Relaxed structures: V3Ir

In V3Ir, every V atom was replaced by Mn, Hf or W. Each began in the structure of V3Ir, and the atoms and the lattice relaxed within its symmetry.

V3Ir (Pm-3n), relaxed in vdW-DF3-opt2 (Quantum ESPRESSO):
{"group": "Pm-3n", "cell": {"a": 4.75}, "sites": [["Ir", "2a", 0, 0, 0], ["V", "6c", 0, 0.5, 0.25]]}

Mn3Ir (Pm-3n), spin-polarized, not the ground state, relaxed in PBEsol (VASP):
{"group": "Pm-3n", "cell": {"a": 4.54}, "sites": [["Ir", "2a", 0, 0, 0], ["Mn", "6c", 0, 0.5, 0.25]]}

W3Ir (Pm-3n), relaxed in PBEsol (VASP):
{"group": "Pm-3n", "cell": {"a": 4.975}, "sites": [["Ir", "2a", 0, 0, 0], ["W", "6c", 0, 0.5, 0.25]]}

W3Ir (Pm-3n), relaxed in vdW-DF3-opt2 (Quantum ESPRESSO):
{"group": "Pm-3n", "cell": {"a": 4.993}, "sites": [["Ir", "2a", 0, 0, 0], ["W", "6c", 0, 0.5, 0.25]]}

W3Ir (Pm-3n), held on the lattice of V3Ir, relaxed in r2SCAN (VASP):
{"group": "Pm-3n", "cell": {"a": 4.761}, "sites": [["Ir", "2a", 0, 0, 0], ["W", "6c", 0, 0.5, 0.25]]}

W3Ir (Pm-3n), held on the lattice of V3Ir, relaxed in PBEsol (VASP):
{"group": "Pm-3n", "cell": {"a": 4.73}, "sites": [["Ir", "2a", 0, 0, 0], ["W", "6c", 0, 0.5, 0.25]]}
